Relaxed structures: ZrTe

In ZrTe, every Zr atom was replaced by Y or Pt. Each began in the structure of ZrTe, and the atoms and the lattice relaxed within its symmetry.

ZrTe (P-6m2), relaxed in PBE (CP2K):
{"group": "P-6m2", "cell": {"a": 3.821, "c": 3.892}, "sites": [["Te", "1b", 0, 0, 0.5], ["Zr", "1e", "2/3", "1/3", 0]]}

PtTe (P-6m2), unstable to distortion according to a learned potential, relaxed in PBEsol (our DFT code):
{"group": "P-6m2", "cell": {"a": 4.018, "c": 3.151}, "sites": [["Pt", "1e", "2/3", "1/3", 0], ["Te", "1b", 0, 0, 0.5]]}

PtTe (P-6m2), unstable to distortion according to a learned potential, relaxed in PBE (CP2K):
{"group": "P-6m2", "cell": {"a": 4.064, "c": 3.276}, "sites": [["Pt", "1e", "2/3", "1/3", 0], ["Te", "1b", 0, 0, 0.5]]}

PtTe (P-6m2), held on the lattice of ZrTe, relaxed in PBEsol (our DFT code):
{"group": "P-6m2", "cell": {"a": 3.736, "c": 3.854}, "sites": [["Pt", "1e", "2/3", "1/3", 0], ["Te", "1b", 0, 0, 0.5]]}

PtTe (P-6m2), held on the lattice of ZrTe, relaxed in PBE (CP2K):
{"group": "P-6m2", "cell": {"a": 3.821, "c": 3.892}, "sites": [["Pt", "1e", "2/3", "1/3", 0], ["Te", "1b", 0, 0, 0.5]]}
